Relaxed structures: Fe3Co2Ni

In Fe3Co2Ni, every Ni atom was replaced by Mn, Pd or Pt. Each began in the structure of Fe3Co2Ni, and the atoms and the lattice relaxed within its symmetry.

Fe3Co2Mn (P4/mmm), spin-polarized, relaxed in PBEsol (GPAW):
{"group": "P4/mmm", "cell": {"a": 2.79, "c": 8.477}, "sites": [["Co", "2h", 0.5, 0.5, 0.1663], ["Fe", "1a", 0, 0, 0], ["Fe", "2g", 0, 0, 0.335], ["Mn", "1d", 0.5, 0.5, 0.5]]}

Fe3Co2Pd (P4/mmm), spin-polarized, relaxed in PBEsol (GPAW):
{"group": "P4/mmm", "cell": {"a": 2.722, "c": 9.577}, "sites": [["Co", "2h", 0.5, 0.5, 0.1505], ["Fe", "1a", 0, 0, 0], ["Fe", "2g", 0, 0, 0.3093], ["Pd", "1d", 0.5, 0.5, 0.5]]}

Fe3Co2Pt (P4/mmm), spin-polarized, relaxed in PBEsol (GPAW):
{"group": "P4/mmm", "cell": {"a": 2.722, "c": 9.621}, "sites": [["Co", "2h", 0.5, 0.5, 0.1493], ["Fe", "1a", 0, 0, 0], ["Fe", "2g", 0, 0, 0.3085], ["Pt", "1d", 0.5, 0.5, 0.5]]}

Fe3Co2Pd (P4/mmm), held on the lattice of Fe3Co2Ni, spin-polarized, relaxed in PBEsol (GPAW):
{"group": "P4/mmm", "cell": {"a": 2.848, "c": 8.204}, "sites": [["Co", "2h", 0.5, 0.5, 0.1603], ["Fe", "1a", 0, 0, 0], ["Fe", "2g", 0, 0, 0.3113], ["Pd", "1d", 0.5, 0.5, 0.5]]}
